Relaxed structures: As2S3

A uniaxial stress strained As2S3 along [100]. Positive strain is tensile. The atoms and the rest of the lattice relaxed, so that the only stress is the imposed one.

As2S3 (P-1), -0.75% uniaxial strain along [100], relaxed in PBE+D3(BJ) (VASP):
{"group": "P-1", "cell": {"a": 5.764, "b": 8.56, "c": 9.956, "alpha": 78.4, "beta": 78.34, "gamma": 89.57}, "sites": [["As", "2i", 0.0568, 0.1333, 0.3401], ["As", "2i", 0.1754, 0.8216, 0.1581], ["As", "2i", 0.3941, 0.3662, 0.6709], ["As", "2i", 0.4007, 0.6881, 0.8342], ["S", "2i", 0.0507, 0.2782, 0.6233], ["S", "2i", 0.0793, 0.0836, 0.1191], ["S", "2i", 0.2306, 0.3842, 0.2589], ["S", "2i", 0.263, 0.4286, 0.8876], ["S", "2i", 0.3208, 0.7784, 0.6153], ["S", "2i", 0.4942, 0.8855, 0.2409]]}

As2S3 (P-1), -1.5% uniaxial strain along [100], relaxed in PBE+D3(BJ) (VASP):
{"group": "P-1", "cell": {"a": 5.721, "b": 8.621, "c": 9.975, "alpha": 78.32, "beta": 77.78, "gamma": 89.66}, "sites": [["As", "2i", 0.0567, 0.134, 0.3398], ["As", "2i", 0.1775, 0.8235, 0.1581], ["As", "2i", 0.3965, 0.3655, 0.6699], ["As", "2i", 0.3966, 0.6848, 0.8352], ["S", "2i", 0.0507, 0.278, 0.6228], ["S", "2i", 0.0831, 0.084, 0.1191], ["S", "2i", 0.2292, 0.3843, 0.2575], ["S", "2i", 0.2601, 0.4265, 0.8868], ["S", "2i", 0.3243, 0.7782, 0.6157], ["S", "2i", 0.4967, 0.8854, 0.242]]}

As2S3 (P-1), -2.25% uniaxial strain along [100], relaxed in PBE+D3(BJ) (VASP):
{"group": "P-1", "cell": {"a": 5.679, "b": 8.705, "c": 10.035, "alpha": 78.13, "beta": 76.05, "gamma": 89.88}, "sites": [["As", "2i", 0.0524, 0.136, 0.3378], ["As", "2i", 0.181, 0.8253, 0.1589], ["As", "2i", 0.3882, 0.6785, 0.8382], ["As", "2i", 0.4049, 0.3646, 0.6676], ["S", "2i", 0.0582, 0.2782, 0.6212], ["S", "2i", 0.0892, 0.0834, 0.1185], ["S", "2i", 0.2271, 0.3853, 0.2526], ["S", "2i", 0.2549, 0.4212, 0.8859], ["S", "2i", 0.3335, 0.7773, 0.6177], ["S", "2i", 0.4954, 0.8853, 0.2456]]}

As2S3 (P-1), -2.25% uniaxial strain along [100], other dimensions held, relaxed in PBE+D3(BJ) (VASP):
{"group": "P-1", "cell": {"a": 5.677, "b": 8.507, "c": 9.936, "alpha": 78.5, "beta": 78.89, "gamma": 89.5}, "sites": [["As", "2i", 0.0571, 0.1316, 0.3419], ["As", "2i", 0.175, 0.8196, 0.1585], ["As", "2i", 0.3938, 0.369, 0.6696], ["As", "2i", 0.4037, 0.6903, 0.8349], ["S", "2i", 0.0449, 0.2805, 0.6216], ["S", "2i", 0.0774, 0.0832, 0.1201], ["S", "2i", 0.2256, 0.3848, 0.2584], ["S", "2i", 0.2632, 0.43, 0.8871], ["S", "2i", 0.3261, 0.7807, 0.6144], ["S", "2i", 0.499, 0.8851, 0.2407]]}
